Orthorhombic CrW2MoN4 from first principles

This crystal was built from TiW2MoN4 (Pmm2; itself made from WN by substitution) by replacing Ti by Cr.

How was it computed?
We optimised the atoms and lattice with plane-wave PBE in Quantum ESPRESSO, keeping the symmetry. For comparison we relaxed it with the machine-learned potential SevenNet-0 and revPBE (VASP).

Computing times, on virtual CPUs of a shared server
Method | k-points | One run
PBE (Quantum ESPRESSO) | 14×7×8 | 2.5 min on 16 CPUs
revPBE (VASP) | 14×7×8 | not given
r2SCAN (VASP) | 14×7×8 | not given
SevenNet-0 | n/a | under 1 s on 1 CPU
One run is the wall time to compute the 8-atom cell from scratch, at fixed geometry with those k-points, plus any analysis of its bands, orbitals and charges, which differs between methods.

The density of states is a broadened average over interpolated bands, and can be 20% or more from the value at the Fermi level itself. The spins were started parallel, and another order may lie lower.

Where are the atoms?
The crystal is orthorhombic, Pmm2 (No. 25), with a = 2.871 Å, b = 5.631 Å, c = 4.973 Å. Its sites are N 2h (1/2, 0.255, 0.159), 2g (0, 0.259, 0.661); Cr 1a (0, 0, 0.040); Mo 1c (1/2, 0, 0.502); W 1b (0, 1/2, 0.994), 1d (1/2, 1/2, 0.489).

What is known of its stability?
At 0 K, SevenNet-0 finds no imaginary vibration in a supercell of 32 atoms.

What does the calculation predict?
Property | Method and value
Formation energy (eV/atom) | PBE gives −0.294, SevenNet-0 gives −0.368, revPBE gives −0.159
Spin moment per atom (μB) | PBE gives 0.27, revPBE gives 0.27
Volume per atom (Å³) | PBE gives 10.05, SevenNet-0 gives 10.08, revPBE gives 10.21
Bulk modulus (GPa) | SevenNet-0 gives 374
Density of states at E_F (states/eV per atom) | PBE gives 0.46, revPBE gives 0.45

It has no band gap in PBE, and the states at the Fermi level are mainly Cr d, Mo d and W d. Local-orbital PBEsol in the program SIESTA disagrees on the formation energy, giving −0.713 eV/atom.